Relaxed structures: AgCu2AsSe3S

In AgCu2AsSe3S, every Se atom was replaced by O or Te. Each began in the structure of AgCu2AsSe3S, and the atoms and the lattice relaxed within its symmetry.

AgCu2AsSe3S (Cm), relaxed in PBEsol (VASP):
{"group": "Cm", "cell": {"a": 8.0, "b": 8.012, "c": 6.636, "beta": 126.41}, "sites": [["Ag", "2a", 0.0087, 0, 0.0166], ["As", "2a", 0.4932, 0, 0.0032], ["Cu", "4b", 0.4996, 0.235, 0.4878], ["S", "2a", 0.3945, 0, 0.2634], ["Se", "2a", 0.3713, 0.5, 0.2851], ["Se", "4b", 0.3665, 0.2397, 0.7281]]}

AgCu2AsSO3 (Cm), relaxed in PBEsol (VASP):
{"group": "Cm", "cell": {"a": 7.22, "b": 7.42, "c": 5.229, "beta": 127.62}, "sites": [["Ag", "2a", 0.0195, 0, 0.9266], ["As", "2a", 0.4815, 0, 0.9963], ["Cu", "4b", 0.4938, 0.2555, 0.524], ["O", "2a", 0.4399, 0, 0.2933], ["O", "4b", 0.3538, 0.1899, 0.7507], ["S", "2a", 0.3639, 0.5, 0.2344]]}

AgCu2AsTe3S (Cm), relaxed in PBEsol (VASP):
{"group": "Cm", "cell": {"a": 8.394, "b": 8.398, "c": 6.969, "beta": 125.66}, "sites": [["Ag", "2a", 0.0209, 0, 0.0298], ["As", "2a", 0.4789, 0, 0.0093], ["Cu", "4b", 0.0007, 0.2762, 0.477], ["S", "2a", 0.3879, 0, 0.2663], ["Te", "2a", 0.3725, 0.5, 0.2921], ["Te", "4b", 0.3692, 0.2491, 0.7242]]}
